Relaxed structures: Sc3Se

In Sc3Se, one Sc atom in 24 (14-fold site) was replaced by In or La. All runs used one cell of 32 atoms, in which the atoms and the lattice relaxed.

Sc3Se (Pnma), relaxed in HSE06:
{"group": "Pnma", "cell": {"a": 6.542, "b": 8.834, "c": 6.059}, "sites": [["Sc", "4c", 0.0251, 0.75, 0.8277], ["Sc", "8d", 0.1932, 0.5463, 0.368], ["Se", "4c", 0.1337, 0.25, 0.5845]]}

In substituting for Sc (14-fold site) in Sc3Se (Pnma), 1 in 24, relaxed in r2SCAN:
32
Lattice="-6.6118 0 6.124 6.5075 0 6.0064 -0.0522 8.7388 6.0652" pbc="T T T"
Sc 1.308 0.432 3.834
Se -0.827 2.185 3.839
Sc -0.2 6.52 5.018
Sc -2.084 0.363 5.317
Sc 4.602 0.428 5.275
Sc -2.084 4.007 5.317
Se -4.084 2.185 5.365
Se 2.446 2.185 5.619
Sc 1.994 4.757 6.835
Sc 0.082 2.185 7.008
Sc -3.178 2.185 7.97
Sc 3.323 2.185 8.225
Sc -1.419 4.784 8.332
Sc 5.215 4.756 8.286
Sc -1.344 8.352 8.345
Se 0.765 6.565 8.54
Se -0.986 2.185 9.525
Sc 1.138 0.398 9.838
Sc 1.138 3.971 9.838
Sc -5.303 3.937 9.958
Sc 3.006 6.568 10.093
Sc -3.554 6.541 10.151
Sc -0.252 6.588 11.083
Sc -2.01 3.941 11.398
Se -2.507 6.531 12.634
Se 4.053 6.577 12.576
Sc 1.818 4.767 12.843
Sc -4.742 8.342 12.902
Sc 1.942 8.351 12.9
In -0.002 2.185 13.261
Sc -1.471 8.324 14.397
Se 0.712 6.544 14.605

In substituting for Sc (14-fold site) in Sc3Se (Pnma), 1 in 24, relaxed in PBEsol:
32
Lattice="-6.5894 0 5.9847 6.4906 0 5.8754 -0.0494 8.5895 5.93" pbc="T T T"
Sc 1.311 0.415 3.737
Se -0.789 2.147 3.771
Sc -0.184 6.405 4.969
Sc -2.076 0.339 5.198
Sc 4.59 0.422 5.151
Se -4.035 2.147 5.233
Sc -2.076 3.956 5.198
Se 2.469 2.147 5.494
Sc 1.986 4.662 6.689
Sc 0.069 2.147 6.788
Sc -3.186 2.147 7.848
Sc 3.298 2.147 8.11
Sc 5.211 4.65 8.103
Sc -1.411 4.699 8.143
Sc -1.329 8.234 8.158
Se 0.728 6.445 8.345
Se -0.948 2.147 9.291
Sc 1.122 0.381 9.633
Sc 1.122 3.914 9.633
Sc -5.278 3.88 9.722
Sc 3.019 6.45 9.806
Sc -3.521 6.434 9.861
Sc -0.233 6.479 10.899
Sc -2 3.872 11.135
Se 4.006 6.475 12.303
Se -2.534 6.409 12.357
Sc 1.831 4.684 12.566
Sc -4.709 8.2 12.62
Sc 1.937 8.222 12.619
In 0.019 2.147 12.915
Sc -1.46 8.185 14.073
Se 0.679 6.439 14.275

In substituting for Sc (14-fold site) in Sc3Se (Pnma), 1 in 24, relaxed in HSE06:
32
Lattice="-6.5758 0 6.1441 6.4681 0 6.0219 -0.0539 8.7944 6.083" pbc="T T T"
Se -0.842 2.199 3.84
Sc 1.281 0.43 3.866
Sc -0.206 6.571 5.005
Sc -2.076 0.371 5.322
Sc 4.567 0.428 5.285
Sc -2.076 4.026 5.322
Se -4.074 2.199 5.4
Se 2.416 2.199 5.617
Sc 1.983 4.787 6.857
Sc 0.091 2.199 7.062
Sc -3.156 2.199 7.985
Sc 3.315 2.199 8.193
Sc -1.407 4.807 8.346
Sc 5.175 4.802 8.302
Sc -1.347 8.39 8.363
Se 0.762 6.604 8.558
Se -0.988 2.199 9.569
Sc 1.144 0.407 9.874
Sc 1.144 3.99 9.874
Sc -5.295 3.967 10.011
Sc 2.983 6.616 10.145
Sc -3.539 6.576 10.206
Sc -0.26 6.621 11.088
Sc -2.009 3.969 11.429
Se 4.04 6.613 12.611
Se -2.482 6.578 12.672
Sc 1.809 4.801 12.894
Sc 1.929 8.405 12.94
Sc -4.713 8.391 12.955
In -0.002 2.199 13.321
Sc -1.461 8.385 14.429
Se 0.708 6.587 14.641

La substituting for Sc (14-fold site) in Sc3Se (Pnma), 1 in 24, relaxed in r2SCAN:
32
Lattice="-6.6878 0 6.0728 6.6225 0 5.9996 -0.0327 8.8055 6.0362" pbc="T T T"
Se -0.886 2.201 3.57
Sc 1.293 0.407 3.81
Sc -0.189 6.633 5.039
Sc 4.49 0.366 5.171
Sc -1.999 0.388 5.307
Sc -1.999 4.015 5.307
Se -4.054 2.201 5.384
Se 2.405 2.201 5.578
Sc 1.992 4.829 6.822
Sc 0.163 2.201 7.1
Sc -3.146 2.201 8.001
Sc 3.369 2.201 8.159
Sc -1.338 4.826 8.291
Sc 5.276 4.849 8.295
Sc -1.379 8.359 8.331
Se 0.815 6.623 8.539
Se -0.905 2.201 9.63
Sc 1.254 0.394 9.796
Sc 1.254 4.009 9.796
Sc -5.395 3.996 9.883
Sc -3.569 6.619 10.092
Sc 3.086 6.589 10.055
Sc -0.222 6.575 11.075
Sc -2.198 4.037 11.244
Se -2.517 6.611 12.592
Se 4.138 6.597 12.555
La -0.031 2.201 12.838
Sc 2.005 4.819 12.842
Sc -4.651 8.389 12.878
Sc 1.959 8.38 12.858
Sc -1.371 8.382 14.327
Se 0.783 6.585 14.575

La substituting for Sc (14-fold site) in Sc3Se (Pnma), 1 in 24, relaxed in PBEsol:
32
Lattice="-6.6664 0 5.9264 6.6003 0 5.8539 -0.0331 8.6406 5.8901" pbc="T T T"
Se -0.839 2.16 3.518
Sc 1.3 0.397 3.715
Sc 4.491 0.351 5.05
Sc -0.174 6.496 4.98
Sc -2.006 0.362 5.175
Sc -2.006 3.959 5.175
Se -4.026 2.16 5.252
Se 2.451 2.16 5.454
Sc 1.993 4.724 6.661
Sc 0.134 2.16 6.839
Sc -3.155 2.16 7.861
Sc 3.349 2.16 8.045
Sc -1.332 4.726 8.089
Sc 5.267 4.731 8.086
Sc -1.366 8.23 8.122
Se 0.772 6.509 8.317
Se -0.869 2.16 9.373
Sc 1.234 0.374 9.568
Sc -5.367 3.924 9.642
Sc 1.234 3.946 9.568
Sc 3.091 6.464 9.74
Sc -3.543 6.497 9.776
Sc -0.207 6.465 10.87
Sc -2.176 3.969 10.976
Se -2.551 6.481 12.296
Se 4.083 6.48 12.259
La -0.047 2.16 12.504
Sc 1.989 4.708 12.52
Sc 1.96 8.237 12.551
Sc -4.645 8.253 12.557
Sc -1.366 8.235 13.98
Se 0.739 6.452 14.208

La substituting for Sc (14-fold site) in Sc3Se (Pnma), 1 in 24, relaxed in HSE06:
32
Lattice="-6.6566 0 6.093 6.5856 0 6.0129 -0.0355 8.8804 6.0529" pbc="T T T"
Se -0.907 2.22 3.562
Sc 1.263 0.404 3.833
Sc -0.19 6.691 5.034
Sc 4.447 0.368 5.153
Sc -1.989 0.396 5.317
Sc -1.989 4.044 5.317
Se -4.039 2.22 5.405
Se 2.366 2.22 5.571
Sc 1.978 4.869 6.85
Sc 0.172 2.22 7.151
Sc -3.138 2.22 8.003
Sc 3.354 2.22 8.129
Sc -1.331 4.861 8.296
Sc 5.237 4.902 8.319
Sc -1.384 8.418 8.359
Se 0.814 6.664 8.559
Se -0.906 2.22 9.68
Sc 1.259 0.397 9.835
Sc 1.259 4.044 9.835
Sc -5.393 4.037 9.926
Sc 3.055 6.645 10.117
Sc -3.566 6.676 10.157
Sc -0.226 6.629 11.087
Sc -2.21 4.073 11.246
Se -2.494 6.668 12.632
Se 4.127 6.653 12.592
La -0.032 2.22 12.873
Sc 2.013 4.882 12.9
Sc -4.608 8.438 12.94
Sc 1.943 8.452 12.903
Sc -1.367 8.459 14.349
Se 0.779 6.656 14.612
